Relaxed structures: Hf2ZrSnSe8

In Hf2ZrSnSe8, one Sn atom in 4 was replaced by Al, In or Bi. All runs used one cell of 48 atoms, in which the atoms and the lattice relaxed.

Hf2ZrSnSe8 (P3m1), relaxed in r2SCAN+D3(BJ):
{"group": "P3m1", "cell": {"a": 3.783, "c": 24.811}, "sites": [["Hf", "1a", 0, 0, 0.2498], ["Hf", "1a", 0, 0, 0.4991], ["Se", "1b", "1/3", "2/3", 0.1876], ["Se", "1b", "1/3", "2/3", 0.437], ["Se", "1b", "1/3", "2/3", 0.6864], ["Se", "1b", "1/3", "2/3", 0.9375], ["Se", "1c", "2/3", "1/3", 0.0639], ["Se", "1c", "2/3", "1/3", 0.312], ["Se", "1c", "2/3", "1/3", 0.5613], ["Se", "1c", "2/3", "1/3", 0.8143], ["Sn", "1a", 0, 0, 0.7503], ["Zr", "1a", 0, 0, 0.0008]]}

Hf2ZrSnSe8 (P3m1), relaxed in rVV10:
{"group": "P3m1", "cell": {"a": 3.837, "c": 24.715}, "sites": [["Hf", "1a", 0, 0, 0.2499], ["Hf", "1a", 0, 0, 0.4991], ["Se", "1b", "1/3", "2/3", 0.1865], ["Se", "1b", "1/3", "2/3", 0.4357], ["Se", "1b", "1/3", "2/3", 0.684], ["Se", "1b", "1/3", "2/3", 0.9363], ["Se", "1c", "2/3", "1/3", 0.065], ["Se", "1c", "2/3", "1/3", 0.3134], ["Se", "1c", "2/3", "1/3", 0.5627], ["Se", "1c", "2/3", "1/3", 0.8165], ["Sn", "1a", 0, 0, 0.7502], ["Zr", "1a", 0, 0, 0.0008]]}

Hf2ZrSnSe8 (P3m1), relaxed in HSE06+D3(BJ):
{"group": "P3m1", "cell": {"a": 3.728, "c": 23.893}, "sites": [["Hf", "1a", 0, 0, 0.2496], ["Hf", "1a", 0, 0, 0.4993], ["Se", "1b", "1/3", "2/3", 0.0665], ["Se", "1b", "1/3", "2/3", 0.3149], ["Se", "1b", "1/3", "2/3", 0.5646], ["Se", "1b", "1/3", "2/3", 0.8166], ["Se", "1c", "2/3", "1/3", 0.1843], ["Se", "1c", "2/3", "1/3", 0.434], ["Se", "1c", "2/3", "1/3", 0.6843], ["Se", "1c", "2/3", "1/3", 0.9347], ["Sn", "1a", 0, 0, 0.7504], ["Zr", "1a", 0, 0, 0.0007]]}

Al substituting for Sn in Hf2ZrSnSe8 (P3m1), 1 in 4, spin-polarized, relaxed in r2SCAN+D3(BJ):
{"group": "P3m1", "cell": {"a": 7.526, "c": 24.681}, "sites": [["Al", "1a", 0, 0, 0.2496], ["Hf", "1a", 0, 0, 0.5004], ["Hf", "1a", 0, 0, 0.7502], ["Hf", "3d", 0, 0.5, 0.7502], ["Hf", "3d", 0.0002, 0.5001, 0.5002], ["Se", "1b", "1/3", "2/3", 0.1844], ["Se", "1b", "1/3", "2/3", 0.4374], ["Se", "1b", "1/3", "2/3", 0.6874], ["Se", "1b", "1/3", "2/3", 0.9359], ["Se", "1c", "2/3", "1/3", 0.0637], ["Se", "1c", "2/3", "1/3", 0.3149], ["Se", "1c", "2/3", "1/3", 0.5632], ["Se", "1c", "2/3", "1/3", 0.8131], ["Se", "3d", 0.1603, 0.3205, 0.3117], ["Se", "3d", 0.1664, 0.3328, 0.0636], ["Se", "3d", 0.1667, 0.3333, 0.8131], ["Se", "3d", 0.1668, 0.3335, 0.5633], ["Se", "3d", 0.3205, 0.1603, 0.1875], ["Se", "3d", 0.3329, 0.1665, 0.4376], ["Se", "3d", 0.3333, 0.1667, 0.6874], ["Se", "3d", 0.3336, 0.1668, 0.9358], ["Sn", "3d", 0.5, 0, 0.2497], ["Zr", "1a", 0, 0, 0.9996], ["Zr", "3d", 0.5001, 0.0002, 0]]}

Al substituting for Sn in Hf2ZrSnSe8 (P3m1), 1 in 4, spin-polarized, relaxed in rVV10:
{"group": "P3m1", "cell": {"a": 7.631, "c": 24.656}, "sites": [["Al", "1a", 0, 0, 0.2499], ["Hf", "1a", 0, 0, 0.5006], ["Hf", "1a", 0, 0, 0.75], ["Hf", "3d", 0, 0.5, 0.75], ["Hf", "3d", 0.0003, 0.5002, 0.5003], ["Se", "1b", "1/3", "2/3", 0.1825], ["Se", "1b", "1/3", "2/3", 0.4363], ["Se", "1b", "1/3", "2/3", 0.6861], ["Se", "1b", "1/3", "2/3", 0.9349], ["Se", "1c", "2/3", "1/3", 0.0648], ["Se", "1c", "2/3", "1/3", 0.3171], ["Se", "1c", "2/3", "1/3", 0.5644], ["Se", "1c", "2/3", "1/3", 0.814], ["Se", "3d", 0.159, 0.318, 0.3138], ["Se", "3d", 0.1664, 0.3328, 0.0646], ["Se", "3d", 0.1667, 0.3333, 0.814], ["Se", "3d", 0.1668, 0.3336, 0.5645], ["Se", "3d", 0.318, 0.159, 0.1858], ["Se", "3d", 0.3329, 0.1664, 0.4365], ["Se", "3d", 0.3333, 0.1667, 0.6861], ["Se", "3d", 0.3336, 0.1668, 0.9347], ["Sn", "3d", 0.5, 0, 0.2498], ["Zr", "1a", 0, 0, 0.9995], ["Zr", "3d", 0.5001, 0.0003, 0.9999]]}

In substituting for Sn in Hf2ZrSnSe8 (P3m1), 1 in 4, spin-polarized, relaxed in r2SCAN+D3(BJ):
{"group": "P3m1", "cell": {"a": 7.553, "c": 24.833}, "sites": [["Hf", "1a", 0, 0, 0.5014], ["Hf", "1a", 0, 0, 0.7502], ["Hf", "3d", 0.0001, 0.5001, 0.5015], ["Hf", "3d", 0.5, 0, 0.7502], ["In", "1a", 0, 0, 0.2497], ["Se", "1b", "1/3", "2/3", 0.1852], ["Se", "1b", "1/3", "2/3", 0.4396], ["Se", "1b", "1/3", "2/3", 0.688], ["Se", "1b", "1/3", "2/3", 0.9353], ["Se", "1c", "2/3", "1/3", 0.0616], ["Se", "1c", "2/3", "1/3", 0.3142], ["Se", "1c", "2/3", "1/3", 0.5638], ["Se", "1c", "2/3", "1/3", 0.8124], ["Se", "3d", 0.1665, 0.333, 0.5638], ["Se", "3d", 0.1667, 0.3333, 0.8124], ["Se", "3d", 0.1668, 0.3335, 0.0619], ["Se", "3d", 0.1693, 0.3386, 0.3142], ["Se", "3d", 0.333, 0.1665, 0.9353], ["Se", "3d", 0.3333, 0.1667, 0.688], ["Se", "3d", 0.3335, 0.1667, 0.4392], ["Se", "3d", 0.3385, 0.1692, 0.1852], ["Sn", "3d", 0, 0.5, 0.2497], ["Zr", "1a", 0, 0, 0.9988], ["Zr", "3d", 0.5001, 0.0001, 0.9986]]}

In substituting for Sn in Hf2ZrSnSe8 (P3m1), 1 in 4, spin-polarized, relaxed in rVV10:
{"group": "P3m1", "cell": {"a": 7.663, "c": 24.724}, "sites": [["Hf", "1a", 0, 0, 0.5013], ["Hf", "1a", 0, 0, 0.75], ["Hf", "3d", 0.0002, 0.5001, 0.5015], ["Hf", "3d", 0.5, 0, 0.75], ["In", "1a", 0, 0, 0.2498], ["Se", "1b", "1/3", "2/3", 0.1829], ["Se", "1b", "1/3", "2/3", 0.4383], ["Se", "1b", "1/3", "2/3", 0.6865], ["Se", "1b", "1/3", "2/3", 0.9341], ["Se", "1c", "2/3", "1/3", 0.0627], ["Se", "1c", "2/3", "1/3", 0.3166], ["Se", "1c", "2/3", "1/3", 0.5651], ["Se", "1c", "2/3", "1/3", 0.8136], ["Se", "3d", 0.1665, 0.3329, 0.5651], ["Se", "3d", 0.1667, 0.3333, 0.8136], ["Se", "3d", 0.1668, 0.3336, 0.0632], ["Se", "3d", 0.1688, 0.3377, 0.3165], ["Se", "3d", 0.3328, 0.1664, 0.9342], ["Se", "3d", 0.3333, 0.1667, 0.6866], ["Se", "3d", 0.3335, 0.1668, 0.4379], ["Se", "3d", 0.3376, 0.1688, 0.1831], ["Sn", "3d", 0, 0.5, 0.2498], ["Zr", "1a", 0, 0, 0.9989], ["Zr", "3d", 0.5001, 0.0002, 0.9986]]}

Bi substituting for Sn in Hf2ZrSnSe8 (P3m1), 1 in 4, spin-polarized, relaxed in r2SCAN+D3(BJ):
{"group": "P3m1", "cell": {"a": 7.586, "c": 24.846}, "sites": [["Bi", "1a", 0, 0, 0.2497], ["Hf", "1a", 0, 0, 0.5016], ["Hf", "1a", 0, 0, 0.7503], ["Hf", "3d", 0.5, 0, 0.7503], ["Hf", "3d", 0.5, 0.0001, 0.5019], ["Se", "1b", "1/3", "2/3", 0.1857], ["Se", "1b", "1/3", "2/3", 0.4403], ["Se", "1b", "1/3", "2/3", 0.6884], ["Se", "1b", "1/3", "2/3", 0.9352], ["Se", "1c", "2/3", "1/3", 0.0607], ["Se", "1c", "2/3", "1/3", 0.3136], ["Se", "1c", "2/3", "1/3", 0.5639], ["Se", "1c", "2/3", "1/3", 0.8122], ["Se", "3d", 0.1665, 0.3329, 0.5637], ["Se", "3d", 0.1667, 0.3333, 0.8122], ["Se", "3d", 0.1669, 0.3337, 0.0613], ["Se", "3d", 0.1742, 0.3484, 0.3155], ["Se", "3d", 0.3328, 0.1664, 0.9354], ["Se", "3d", "1/3", "1/6", 0.6884], ["Se", "3d", 0.3337, 0.1668, 0.4398], ["Se", "3d", 0.3484, 0.1742, 0.1838], ["Sn", "3d", 0, 0.5, 0.2497], ["Zr", "1a", 0, 0, 0.9985], ["Zr", "3d", 0.0001, 0.5, 0.9981]]}

Bi substituting for Sn in Hf2ZrSnSe8 (P3m1), 1 in 4, spin-polarized, relaxed in rVV10:
{"group": "P3m1", "cell": {"a": 7.695, "c": 24.744}, "sites": [["Bi", "1a", 0, 0, 0.2498], ["Hf", "1a", 0, 0, 0.5015], ["Hf", "1a", 0, 0, 0.7501], ["Hf", "3d", 0.5, 0, 0.7501], ["Hf", "3d", 0.5001, 0.0001, 0.502], ["Se", "1b", "1/3", "2/3", 0.1835], ["Se", "1b", "1/3", "2/3", 0.4393], ["Se", "1b", "1/3", "2/3", 0.6869], ["Se", "1b", "1/3", "2/3", 0.9339], ["Se", "1c", "2/3", "1/3", 0.0617], ["Se", "1c", "2/3", "1/3", 0.316], ["Se", "1c", "2/3", "1/3", 0.5653], ["Se", "1c", "2/3", "1/3", 0.8133], ["Se", "3d", 0.1663, 0.3326, 0.5651], ["Se", "3d", 0.1667, 0.3333, 0.8132], ["Se", "3d", 0.167, 0.334, 0.0625], ["Se", "3d", 0.1742, 0.3484, 0.318], ["Se", "3d", 0.3325, 0.1663, 0.9343], ["Se", "3d", 0.3333, 0.1667, 0.6869], ["Se", "3d", 0.3338, 0.1669, 0.4385], ["Se", "3d", 0.3483, 0.1742, 0.1815], ["Sn", "3d", 0, 0.5, 0.2498], ["Zr", "1a", 0, 0, 0.9987], ["Zr", "3d", 0.0001, 0.5, 0.9981]]}
